Ta4ReMo2Ir (Pmmm)

Ta4ReMo2Ir was built from Ta4Mo3Ir (Pmmm) by replacing 33.3% of the Mo by Re in an ordered pattern.

How was it computed?
Our DFT code relaxed the cell in r2SCAN, with our DFT code's soft PAW datasets, plane waves to 500 eV, Gaussian smearing of 0.1 eV. A copy was also relaxed with the hybrid HSE06 (our DFT code) and PBEsol (our DFT code).

Computing times, on virtual CPUs of a shared AMD EPYC server
Method | k-points | One run
r2SCAN (our DFT code) | 11×8×4 | 62 s on 1 CPU
r2SCAN (VASP) | 11×8×4 | not given
PBEsol (our DFT code) | 11×8×4 | 44 s on 1 CPU
TPSS (VASP) | 11×8×4 | not given
HSE06 (our DFT code) | 9×7×3 | 42 s on 4 CPUs
One run is the wall time to compute the 8-atom cell from scratch, at fixed geometry with those k-points, plus any analysis of its bands, orbitals and charges, which differs between methods.

HSE06 tends to make a metal's bands too wide and its moments too large, so a GGA is often nearer to measurement. The density of states is a broadened average over interpolated bands, and can be 20% or more from the value at the Fermi level itself.

What does the calculation predict?
Formation energy (eV/atom): r2SCAN gives −0.436, HSE06 gives −0.518, PBEsol gives −0.374
Volume per atom (Å³): r2SCAN gives 16.36, HSE06 gives 16.26, PBEsol gives 16.08
Bulk modulus (GPa): r2SCAN gives 269, HSE06 gives 277, PBEsol gives 275
Density of states within 0.4 eV of E_F (states/eV per atom): r2SCAN gives 0.42, HSE06 gives 0.32, PBEsol gives 0.47
Shear modulus (GPa): r2SCAN gives 126, HSE06 gives 135, PBEsol gives 126
Debye temperature from elasticity (K): r2SCAN gives 363, HSE06 gives 375, PBEsol gives 361

It has no band gap in r2SCAN. It has none in HSE06 either.

What is known of its stability?
At 0 K, PBEsol finds no imaginary vibration at the zone centre.

Where are the atoms?
data_Ta4ReMo2Ir
_symmetry_space_group_name_H-M 'Pmmm'
_symmetry_Int_Tables_number 47
_cell_length_a 3.221
_cell_length_b 4.513
_cell_length_c 9.001
_cell_angle_alpha 90
_cell_angle_beta 90
_cell_angle_gamma 90
loop_
_atom_site_label
_atom_site_fract_x
_atom_site_fract_y
_atom_site_fract_z
Re1 0.5 0.5 0
Mo1 0.5 0 0.2541
Ta1 0 0 0
Ta2 0 0 0.5
Ta3 0 0.5 0.2469
Ir1 0.5 0.5 0.5